Relaxed structures: Ga3AlAs4

Films of Ga3AlAs4 with (010) faces were cut to different thicknesses. Each has the bulk's composition, and bare surfaces. Indices refer to the conventional cell of the ordered crystal (Cm). On the hexagonal axes of the simpler crystal in which Al and Ga aren't told apart, (010) is of the type {11-20}. The in-plane lattice was held at the bulk's, and all atoms relaxed.

The (010) surface of Ga3AlAs4 (Cm), 4.1 Å film, relaxed in PBE (GPAW):
16
Lattice="13.3762 0.0006 0 -0.0016 7.0295 0 0 0 15.0318" pbc="T T F"
As 5.722 1.088 6.28
As 12.42 1.094 6.263
As 2.385 5.927 6.262
As 9.049 5.937 6.283
Ga 3.458 0.894 7.206
Ga 10.161 0.894 7.204
Ga 0.127 6.136 7.206
Al 6.806 6.151 7.232
Al 0.119 2.636 7.8
Ga 6.816 2.621 7.826
Ga 3.472 4.408 7.828
Ga 10.145 4.409 7.826
As 2.362 2.421 8.749
As 9.074 2.413 8.77
As 5.731 4.608 8.769
As 12.409 4.604 8.751

The (010) surface of Ga3AlAs4 (Cm), 6.1 Å film, relaxed in PBE (GPAW):
24
Lattice="13.3762 0.0006 0 -0.0016 7.0295 0 0 0 17.0636" pbc="T T F"
As 5.819 1.323 6.279
As 12.516 1.319 6.291
As 2.474 5.692 6.276
As 9.149 5.721 6.279
Ga 3.502 0.805 6.89
Ga 10.19 0.823 6.893
Ga 0.154 6.204 6.898
Al 6.845 6.234 6.919
Ga 6.538 2.227 8.532
Al 13.215 2.23 8.532
As 2.389 2.35 8.532
As 9.088 2.375 8.532
As 5.753 4.681 8.532
As 12.424 4.651 8.532
Ga 3.187 4.791 8.532
Ga 9.867 4.817 8.532
Al 6.845 6.234 10.145
Ga 3.502 0.805 10.174
Ga 10.19 0.823 10.17
Ga 0.154 6.204 10.165
As 5.819 1.323 10.785
As 12.516 1.319 10.773
As 2.474 5.692 10.787
As 9.149 5.721 10.785

The (010) surface of Ga3AlAs4 (Cm), 8.1 Å film, relaxed in PBE (GPAW):
32
Lattice="13.3762 0.0006 0 -0.0016 7.0295 0 0 0 19.0954" pbc="T T F"
As 5.832 1.278 6.281
As 12.521 1.278 6.277
As 2.485 5.742 6.27
As 9.157 5.753 6.284
Ga 3.54 0.8 6.99
Ga 10.228 0.805 6.996
Ga 0.194 6.221 6.995
Al 6.888 6.249 7.037
Ga 6.591 2.289 8.437
Al 13.265 2.284 8.424
Ga 3.245 4.738 8.428
Ga 9.928 4.748 8.438
As 2.41 2.358 8.544
As 9.116 2.363 8.559
As 5.777 4.679 8.565
As 12.456 4.657 8.552
As 5.769 1.142 10.544
As 12.466 1.164 10.53
As 2.427 5.877 10.536
As 9.097 5.873 10.551
Ga 3.241 1.233 10.657
Ga 9.934 1.223 10.667
Al 6.576 5.798 10.672
Ga 13.278 5.804 10.659
Al 0.201 2.734 12.058
Ga 6.883 2.706 12.1
Ga 3.539 4.319 12.1
Ga 10.227 4.315 12.106
As 2.469 2.238 12.811
As 9.174 2.228 12.826
As 5.832 4.792 12.818
As 12.52 4.793 12.814

The (010) surface of Ga3AlAs4 (Cm), 10.2 Å film, relaxed in PBE (GPAW):
40
Lattice="13.3762 0.0006 0 -0.0016 7.0295 0 0 0 21.1272" pbc="T T F"
As 5.851 1.291 6.295
As 12.545 1.29 6.304
As 2.505 5.727 6.29
As 9.18 5.747 6.294
Ga 3.56 0.791 6.978
Ga 10.246 0.803 6.98
Ga 0.214 6.225 6.987
Al 6.907 6.254 7.013
Ga 6.605 2.286 8.463
Al 13.284 2.283 8.462
As 2.422 2.362 8.516
As 9.125 2.378 8.52
As 12.465 4.647 8.521
Ga 3.26 4.736 8.46
As 5.786 4.67 8.519
Ga 9.944 4.756 8.461
Ga 3.27 1.182 10.564
As 5.789 1.17 10.564
Ga 9.965 1.189 10.564
As 12.486 1.19 10.564
As 2.443 5.842 10.564
Al 6.604 5.838 10.564
Ga 13.299 5.843 10.564
As 9.115 5.856 10.564
As 2.422 2.362 12.611
As 9.125 2.378 12.607
As 12.465 4.647 12.607
As 5.786 4.67 12.608
Ga 6.605 2.286 12.664
Al 13.284 2.283 12.666
Ga 3.26 4.736 12.667
Ga 9.944 4.756 12.666
Ga 3.56 0.791 14.149
Ga 10.246 0.803 14.147
Ga 0.214 6.225 14.14
Al 6.907 6.254 14.114
As 5.851 1.291 14.833
As 12.545 1.29 14.823
As 2.505 5.727 14.837
As 9.18 5.747 14.833
